Tetragonal PdCoIn4 from first principles

This crystal was built from PdAuIn4 (P4/mmm) by replacing Au by Co.

How was it computed?
Structure relaxed by r2SCAN in our DFT code. Relaxed separately: the hybrid HSE06 (our DFT code), PBEsol (our DFT code) and the hybrid HSE12s+SOC (our DFT code).

Computing times, on virtual CPUs of a shared AMD EPYC server
Method | k-points | One run
r2SCAN (our DFT code) | 8×8×5 | 29 s on 1 CPU
r2SCAN (VASP) | 8×8×5 | not given
PBEsol (our DFT code) | 8×8×5 | 21 s on 1 CPU
LAK (VASP) | 8×8×5 | not given
MS-PBEl (VASP) | 8×8×5 | not given
HSE06 (our DFT code) | 7×7×4 | 35 s on 4 CPUs
HSE12s+SOC (our DFT code) | 7×7×4 | 7 min on 12 CPUs
PBEsol+DMFT (w2dynamics) | 8×8×6 | not given
One run is the wall time to compute the 6-atom cell from scratch, at fixed geometry with those k-points, plus any analysis of its bands, orbitals and charges, which differs between methods. DMFT's k-points and times are for primitive cells, which can have fewer atoms, and one run covers its bands and all the iterations of its loop.

The properties listed below are for a state with no moment on Co. Bulk PdCoIn4 was computed without spin, since parallel spins gain little or nothing in it. At its relaxed geometry under PBEsol, an antiparallel start keeps its moments and ends about 5 meV per magnetic atom lower, which may be the k-mesh's error, so whether it is magnetic is left open. HSE06 tends to make a metal's bands too wide and its moments too large, so a GGA is often nearer to measurement. HSE12s+SOC tends to make a metal's bands too wide and its moments too large, so a GGA is often nearer to measurement. HSE12s is a refit of the screened hybrid HSE06, with more exact exchange of half the range. The density of states is a broadened average over interpolated bands, and can be 20% or more from the value at the Fermi level itself. A review of the runs doubts the density of states, volume per atom and band gap from HSE12s+SOC (our DFT code), as the run may have ended in a false, metastable or unconverged electronic or spin state.

Where are the atoms?
Tetragonal, P4/mmm (No. 123), with a = 4.414 Å, c = 6.325 Å
Pd 1a (0, 0, 0)
In 4i (0, 1/2, 0.262)
Co 1d (1/2, 1/2, 1/2)

What does the calculation predict?
Property | Method and value
Formation energy (eV/atom) | r2SCAN gives −0.176, HSE06 gives −0.118, PBEsol gives −0.167
Volume per atom (Å³) | r2SCAN gives 20.54, HSE06 gives 20.55, PBEsol gives 20.17, HSE12s+SOC gives 21.51
Bulk modulus (GPa) | HSE06 gives 91, PBEsol gives 96
Density of states at E_F (states/eV per atom) | r2SCAN gives 0.58, HSE06 gives 0.45, PBEsol gives 0.61, HSE12s+SOC gives 0.29
Shear modulus (GPa) | PBEsol gives 33
Debye temperature from elasticity (K) | PBEsol gives 242
Highest phonon at Γ (cm⁻¹) | HSE06 gives 192, PBEsol gives 196

It has no band gap in r2SCAN, and the states at the Fermi level are mainly Co d and In p. It has none in HSE06 or HSE12s+SOC either. Dynamical mean-field theory (PBEsol+DMFT in w2dynamics; U = 7.3 eV and J = 0.88 eV on Co d) describes the paramagnet at 600 K. Such results depend on U and J. The paramagnet is a Fermi liquid. It has a mass enhancement of 1.4 and no large unscreened d moment.

What is known of its stability?
At 0 K, PBEsol finds no imaginary vibration at the zone centre.